Relaxed structures: PbTe

Films of PbTe with (11-20) faces were cut to different thicknesses. Each has the bulk's composition, and bare surfaces. The in-plane lattice was held at the bulk's, and all atoms relaxed.

The (11-20) surface of PbTe (P63/mmc), 6.7 Å film, relaxed in r2SCAN:
12
Lattice="7.9283 0 0 0 7.8693 0 0 0 17.4839" pbc="T T F"
Te 1.982 0.536 6.601
Te 5.946 3.398 6.601
Pb 0 5.902 6.689
Pb 3.964 5.902 6.689
Pb 0 1.967 8.742
Pb 3.964 1.967 8.742
Te 1.982 4.565 8.742
Te 5.946 7.239 8.742
Pb 0 5.902 10.795
Pb 3.964 5.902 10.795
Te 1.982 0.536 10.883
Te 5.946 3.398 10.883

The (11-20) surface of PbTe (P63/mmc), 6.7 Å film, relaxed in PBEsol:
12
Lattice="7.8463 0 0 0 7.7405 0 0 0 17.4839" pbc="T T F"
Te 1.962 0.532 6.643
Te 5.885 3.338 6.643
Pb 0 5.805 6.717
Pb 3.923 5.805 6.717
Pb 0 1.935 8.742
Pb 3.923 1.935 8.742
Te 1.962 4.465 8.742
Te 5.885 7.146 8.742
Te 1.962 0.532 10.841
Te 5.885 3.338 10.841
Pb 0 5.805 10.766
Pb 3.923 5.805 10.766

The (11-20) surface of PbTe (P63/mmc), 9.0 Å film, relaxed in r2SCAN:
16
Lattice="7.9283 0 0 0 7.8693 0 0 0 19.7258" pbc="T T F"
Te 1.982 0.633 6.345
Te 5.946 3.301 6.345
Pb 0 5.902 6.727
Pb 3.964 5.902 6.727
Pb 0 1.967 8.3
Pb 3.964 1.967 8.3
Te 1.982 4.638 8.689
Te 5.946 7.166 8.689
Te 1.982 0.703 11.037
Te 5.946 3.231 11.037
Pb 0 5.902 11.426
Pb 3.964 5.902 11.426
Pb 0 1.967 12.999
Pb 3.964 1.967 12.999
Te 1.982 4.568 13.381
Te 5.946 7.236 13.381

The (11-20) surface of PbTe (P63/mmc), 9.0 Å film, relaxed in PBEsol:
16
Lattice="7.8463 0 0 0 7.7405 0 0 0 19.7258" pbc="T T F"
Te 1.962 0.6 6.422
Te 5.885 3.27 6.422
Pb 0 5.805 6.811
Pb 3.923 5.805 6.811
Pb 0 1.935 8.38
Pb 3.923 1.935 8.38
Te 1.962 4.553 8.786
Te 5.885 7.058 8.786
Te 1.962 0.682 10.94
Te 5.885 3.188 10.94
Pb 0 5.805 11.346
Pb 3.923 5.805 11.346
Pb 0 1.935 12.915
Pb 3.923 1.935 12.915
Te 1.962 4.471 13.304
Te 5.885 7.14 13.304

The (11-20) surface of PbTe (P63/mmc), 11.2 Å film, relaxed in r2SCAN:
20
Lattice="7.9283 0 0 0 7.8693 0 0 0 21.9678" pbc="T T F"
Te 1.982 0.578 6.503
Te 5.946 3.357 6.503
Pb 0 5.902 6.712
Pb 3.964 5.902 6.712
Pb 0 1.967 8.553
Pb 3.964 1.967 8.553
Te 1.982 4.597 8.697
Te 5.946 7.207 8.697
Te 1.982 0.637 10.984
Te 5.946 3.297 10.984
Pb 0 5.902 10.984
Pb 3.964 5.902 10.984
Te 1.982 4.597 13.271
Te 5.946 7.207 13.271
Pb 0 1.967 13.414
Pb 3.964 1.967 13.414
Pb 0 5.902 15.255
Pb 3.964 5.902 15.255
Te 1.982 0.578 15.464
Te 5.946 3.357 15.464

The (11-20) surface of PbTe (P63/mmc), 11.2 Å film, relaxed in PBEsol:
20
Lattice="7.8463 0 0 0 7.7405 0 0 0 21.9678" pbc="T T F"
Te 1.962 0.567 6.584
Te 5.885 3.304 6.584
Pb 0 5.805 6.75
Pb 3.923 5.805 6.75
Pb 0 1.935 8.613
Pb 3.923 1.935 8.613
Te 1.962 4.512 8.74
Te 5.885 7.099 8.74
Te 1.962 0.662 10.984
Te 5.885 3.208 10.984
Pb 0 5.805 10.984
Pb 3.923 5.805 10.984
Te 1.962 4.512 13.228
Te 5.885 7.099 13.228
Pb 0 1.935 13.355
Pb 3.923 1.935 13.355
Pb 0 5.805 15.218
Pb 3.923 5.805 15.218
Te 1.962 0.567 15.384
Te 5.885 3.304 15.384

The (11-20) surface of PbTe (P63/mmc), 13.5 Å film, relaxed in r2SCAN:
24
Lattice="7.9283 0 0 0 7.8693 0 0 0 24.2097" pbc="T T F"
Te 1.982 0.619 6.31
Te 5.946 3.315 6.31
Pb 0 5.902 6.657
Pb 3.964 5.902 6.657
Pb 0 1.967 8.287
Pb 3.964 1.967 8.287
Te 1.982 4.628 8.624
Te 5.946 7.176 8.624
Te 1.982 0.662 10.926
Te 5.946 3.273 10.926
Pb 0 5.902 11.223
Pb 3.964 5.902 11.223
Pb 0 1.967 12.986
Pb 3.964 1.967 12.986
Te 1.982 4.596 13.284
Te 5.946 7.208 13.284
Te 1.982 0.694 15.585
Te 5.946 3.241 15.585
Pb 0 5.902 15.923
Pb 3.964 5.902 15.923
Pb 0 1.967 17.552
Pb 3.964 1.967 17.552
Te 1.982 4.554 17.9
Te 5.946 7.25 17.9

The (11-20) surface of PbTe (P63/mmc), 13.5 Å film, relaxed in PBEsol:
24
Lattice="7.8463 0 0 0 7.7405 0 0 0 24.2097" pbc="T T F"
Te 1.962 0.593 6.448
Te 5.885 3.277 6.448
Pb 0 5.805 6.787
Pb 3.923 5.805 6.787
Pb 0 1.935 8.429
Pb 3.923 1.935 8.429
Te 1.962 4.541 8.763
Te 5.885 7.07 8.763
Te 1.962 0.647 10.912
Te 5.885 3.223 10.912
Pb 0 5.805 11.214
Pb 3.923 5.805 11.214
Pb 0 1.935 12.995
Pb 3.923 1.935 12.995
Te 1.962 4.518 13.298
Te 5.885 7.093 13.298
Te 1.962 0.671 15.447
Te 5.885 3.199 15.447
Pb 0 5.805 15.781
Pb 3.923 5.805 15.781
Pb 0 1.935 17.422
Pb 3.923 1.935 17.422
Te 1.962 4.464 17.762
Te 5.885 7.147 17.762
